Relaxed structures: AgCuAl6

One point defect at a time was put into AgCuAl6: Cu vacancy; Ag vacancy; O interstitial. The perfect cell has 32 atoms. Its lattice was held, and the atoms relaxed.

A neutral Cu vacancy in AgCuAl6 (Fm-3m), 32-atom cell, relaxed in r2SCAN:
{"group": "Pm-3m", "cell": {"a": 7.937}, "sites": [["Ag", "1b", 0.5, 0.5, 0.5], ["Ag", "3d", 0, 0, 0.5], ["Al", "12i", 0, 0.2507, 0.2507], ["Al", "12j", 0.2509, 0.2509, 0.5], ["Cu", "3c", 0, 0.5, 0.5]]}

A neutral Cu vacancy in AgCuAl6 (Fm-3m), 32-atom cell, relaxed in PBEsol:
{"group": "Pm-3m", "cell": {"a": 7.935}, "sites": [["Ag", "1b", 0.5, 0.5, 0.5], ["Ag", "3d", 0, 0, 0.5], ["Al", "12i", 0, 0.2504, 0.2504], ["Al", "12j", 0.2508, 0.2508, 0.5], ["Cu", "3c", 0, 0.5, 0.5]]}

A neutral Ag vacancy in AgCuAl6 (Fm-3m), 32-atom cell, relaxed in r2SCAN:
{"group": "Pm-3m", "cell": {"a": 7.937}, "sites": [["Ag", "3d", 0, 0, 0.5], ["Al", "12i", 0, 0.2494, 0.2494], ["Al", "12j", 0.2542, 0.2542, 0.5], ["Cu", "1a", 0, 0, 0], ["Cu", "3c", 0, 0.5, 0.5]]}

A neutral Ag vacancy in AgCuAl6 (Fm-3m), 32-atom cell, relaxed in PBEsol:
{"group": "Pm-3m", "cell": {"a": 7.935}, "sites": [["Ag", "3d", 0, 0, 0.5], ["Al", "12i", 0, 0.2496, 0.2496], ["Al", "12j", 0.2542, 0.2542, 0.5], ["Cu", "1a", 0, 0, 0], ["Cu", "3c", 0, 0.5, 0.5]]}

A neutral O interstitial in AgCuAl6 (Fm-3m), 32-atom cell, relaxed in r2SCAN:
{"group": "R3m", "cell": {"a": 11.224, "c": 13.747}, "sites": [["Ag", "3a", 0, 0, 0.9968], ["Ag", "9b", 0.0056, 0.5028, 0.0044], ["Al", "9b", 0.0831, 0.1663, 0.1646], ["Al", "9b", 0.0845, 0.1689, 0.6714], ["Al", "9b", 0.1678, 0.0839, 0.8343], ["Al", "9b", 0.1775, 0.0888, 0.3293], ["Al", "18c", 0.0837, 0.4165, 0.6676], ["Al", "18c", 0.0838, 0.4152, 0.17], ["Cu", "3a", 0, 0, 0.5294], ["Cu", "9b", 0.1672, 0.3344, 0.8338], ["O", "3a", 0, 0, 0.3721]]}

A neutral O interstitial in AgCuAl6 (Fm-3m), 32-atom cell, relaxed in PBEsol:
{"group": "R3m", "cell": {"a": 11.221, "c": 13.743}, "sites": [["Ag", "3a", 0, 0, 0.9966], ["Ag", "9b", 0.0061, 0.5031, 0.0048], ["Al", "9b", 0.083, 0.1661, 0.165], ["Al", "9b", 0.0845, 0.1691, 0.6715], ["Al", "9b", 0.168, 0.084, 0.8341], ["Al", "9b", 0.1779, 0.0889, 0.3287], ["Al", "18c", 0.0838, 0.4165, 0.6675], ["Al", "18c", 0.0843, 0.4156, 0.17], ["Cu", "3a", 0, 0, 0.5297], ["Cu", "9b", 0.1675, 0.3349, 0.8331], ["O", "3a", 0, 0, 0.3743]]}
